Relaxed structures: RuPt2CuAl8

In RuPt2CuAl8, one Pt atom in 8 (next to 8 Al and 2 Cu) was replaced by Fe, Co or Ga. All runs used one cell of 48 atoms, in which the atoms and the lattice relaxed.

RuPt2CuAl8 (P422), relaxed in r2SCAN:
{"group": "P422", "cell": {"a": 5.945, "c": 5.348}, "sites": [["Al", "8p", 0.1762, 0.3295, 0.7486], ["Cu", "1a", 0, 0, 0], ["Pt", "1b", 0, 0, 0.5], ["Pt", "1c", 0.5, 0.5, 0], ["Ru", "1d", 0.5, 0.5, 0.5]]}

RuPt2CuAl8 (P422), relaxed in r2SCAN+rVV10:
{"group": "P422", "cell": {"a": 5.942, "c": 5.309}, "sites": [["Al", "8p", 0.174, 0.3319, 0.7486], ["Cu", "1a", 0, 0, 0], ["Pt", "1b", 0, 0, 0.5], ["Pt", "1c", 0.5, 0.5, 0], ["Ru", "1d", 0.5, 0.5, 0.5]]}

Fe substituting for Pt (next to 8 Al and 2 Cu) in RuPt2CuAl8 (P422), 1 in 8, relaxed in r2SCAN:
{"group": "I422", "cell": {"a": 11.997, "c": 10.893}, "sites": [["Al", "16k", 0.0883, 0.1622, 0.1196], ["Al", "16k", 0.0892, 0.3296, 0.8765], ["Al", "16k", 0.1137, 0.1332, 0.6216], ["Al", "16k", 0.1173, 0.3663, 0.3768], ["Cu", "4d", 0, 0.5, 0.25], ["Cu", "4e", 0, 0, 0.2509], ["Fe", "2b", 0, 0, 0.5], ["Pt", "2a", 0, 0, 0], ["Pt", "4c", 0, 0.5, 0], ["Pt", "8j", 0.2465, 0.2535, 0.75], ["Ru", "8g", 0.2472, 0.2472, 0.5]]}

Fe substituting for Pt (next to 8 Al and 2 Cu) in RuPt2CuAl8 (P422), 1 in 8, relaxed in PBEsol:
{"group": "I422", "cell": {"a": 11.869, "c": 10.603}, "sites": [["Al", "16k", 0.0859, 0.3318, 0.8772], ["Al", "16k", 0.0862, 0.1691, 0.1209], ["Al", "16k", 0.0878, 0.1554, 0.6209], ["Al", "16k", 0.0879, 0.336, 0.3738], ["Cu", "4d", 0, 0.5, 0.25], ["Cu", "4e", 0, 0, 0.2491], ["Fe", "2b", 0, 0, 0.5], ["Pt", "2a", 0, 0, 0], ["Pt", "4c", 0, 0.5, 0], ["Pt", "8j", 0.2483, 0.2517, 0.75], ["Ru", "8g", 0.2463, 0.2463, 0.5]]}

Fe substituting for Pt (next to 8 Al and 2 Cu) in RuPt2CuAl8 (P422), 1 in 8, relaxed in r2SCAN+rVV10:
{"group": "I422", "cell": {"a": 11.964, "c": 10.855}, "sites": [["Al", "16k", 0.0879, 0.1632, 0.1195], ["Al", "16k", 0.0883, 0.3293, 0.8768], ["Al", "16k", 0.1119, 0.1345, 0.622], ["Al", "16k", 0.1155, 0.3644, 0.3765], ["Cu", "4d", 0, 0.5, 0.25], ["Cu", "4e", 0, 0, 0.25], ["Fe", "2b", 0, 0, 0.5], ["Pt", "2a", 0, 0, 0], ["Pt", "4c", 0, 0.5, 0], ["Pt", "8j", 0.2461, 0.2539, 0.75], ["Ru", "8g", 0.2469, 0.2469, 0.5]]}

Co substituting for Pt (next to 8 Al and 2 Cu) in RuPt2CuAl8 (P422), 1 in 8, relaxed in r2SCAN:
{"group": "I422", "cell": {"a": 11.979, "c": 10.919}, "sites": [["Al", "16k", 0.088, 0.1619, 0.1201], ["Al", "16k", 0.0894, 0.3299, 0.8764], ["Al", "16k", 0.1137, 0.1332, 0.6223], ["Al", "16k", 0.1171, 0.3662, 0.3767], ["Co", "2b", 0, 0, 0.5], ["Cu", "4d", 0, 0.5, 0.25], ["Cu", "4e", 0, 0, 0.2523], ["Pt", "2a", 0, 0, 0], ["Pt", "4c", 0, 0.5, 0], ["Pt", "8j", 0.2467, 0.2533, 0.75], ["Ru", "8g", 0.2466, 0.2466, 0.5]]}

Co substituting for Pt (next to 8 Al and 2 Cu) in RuPt2CuAl8 (P422), 1 in 8, relaxed in PBEsol:
{"group": "I422", "cell": {"a": 11.869, "c": 10.579}, "sites": [["Al", "16k", 0.0857, 0.3319, 0.8771], ["Al", "16k", 0.086, 0.1687, 0.122], ["Al", "16k", 0.0863, 0.3339, 0.3741], ["Al", "16k", 0.0865, 0.1573, 0.6204], ["Co", "2b", 0, 0, 0.5], ["Cu", "4d", 0, 0.5, 0.25], ["Cu", "4e", 0, 0, 0.2511], ["Pt", "2a", 0, 0, 0], ["Pt", "4c", 0, 0.5, 0], ["Pt", "8j", 0.2486, 0.2514, 0.75], ["Ru", "8g", 0.2471, 0.2471, 0.5]]}

Co substituting for Pt (next to 8 Al and 2 Cu) in RuPt2CuAl8 (P422), 1 in 8, relaxed in r2SCAN+rVV10:
{"group": "I422", "cell": {"a": 11.943, "c": 10.884}, "sites": [["Al", "16k", 0.0877, 0.1628, 0.1202], ["Al", "16k", 0.0884, 0.3298, 0.8767], ["Al", "16k", 0.1116, 0.1348, 0.6225], ["Al", "16k", 0.115, 0.364, 0.3764], ["Co", "2b", 0, 0, 0.5], ["Cu", "4d", 0, 0.5, 0.25], ["Cu", "4e", 0, 0, 0.2513], ["Pt", "2a", 0, 0, 0], ["Pt", "4c", 0, 0.5, 0], ["Pt", "8j", 0.2462, 0.2538, 0.75], ["Ru", "8g", 0.2465, 0.2465, 0.5]]}

Ga substituting for Pt (next to 8 Al and 2 Cu) in RuPt2CuAl8 (P422), 1 in 8, relaxed in r2SCAN:
{"group": "I422", "cell": {"a": 11.888, "c": 10.71}, "sites": [["Al", "16k", 0.0871, 0.3342, 0.8752], ["Al", "16k", 0.0871, 0.3339, 0.3779], ["Al", "16k", 0.0873, 0.1693, 0.6251], ["Al", "16k", 0.0875, 0.1636, 0.1249], ["Cu", "4d", 0, 0.5, 0.25], ["Cu", "4e", 0, 0, 0.2548], ["Ga", "2b", 0, 0, 0.5], ["Pt", "2a", 0, 0, 0], ["Pt", "4c", 0, 0.5, 0], ["Pt", "8j", 0.2489, 0.2511, 0.25], ["Ru", "8g", 0.2493, 0.2493, 0]]}

Ga substituting for Pt (next to 8 Al and 2 Cu) in RuPt2CuAl8 (P422), 1 in 8, relaxed in PBEsol:
{"group": "I422", "cell": {"a": 11.924, "c": 10.601}, "sites": [["Al", "16k", 0.085, 0.3314, 0.8765], ["Al", "16k", 0.0851, 0.167, 0.1234], ["Al", "16k", 0.0852, 0.332, 0.3777], ["Al", "16k", 0.0856, 0.1706, 0.6264], ["Cu", "4d", 0, 0.5, 0.25], ["Cu", "4e", 0, 0, 0.2533], ["Ga", "2b", 0, 0, 0.5], ["Pt", "2a", 0, 0, 0], ["Pt", "4c", 0, 0.5, 0], ["Pt", "8j", 0.2491, 0.2509, 0.25], ["Ru", "8g", 0.2496, 0.2496, 0.5]]}

Ga substituting for Pt (next to 8 Al and 2 Cu) in RuPt2CuAl8 (P422), 1 in 8, relaxed in r2SCAN+rVV10:
{"group": "I422", "cell": {"a": 11.875, "c": 10.656}, "sites": [["Al", "16k", 0.0862, 0.3334, 0.8752], ["Al", "16k", 0.0866, 0.3334, 0.3777], ["Al", "16k", 0.0867, 0.1643, 0.1252], ["Al", "16k", 0.0867, 0.1697, 0.6251], ["Cu", "4d", 0, 0.5, 0.25], ["Cu", "4e", 0, 0, 0.2548], ["Ga", "2b", 0, 0, 0.5], ["Pt", "2a", 0, 0, 0], ["Pt", "4c", 0, 0.5, 0], ["Pt", "8j", 0.2491, 0.2509, 0.25], ["Ru", "8g", 0.2493, 0.2493, 0]]}
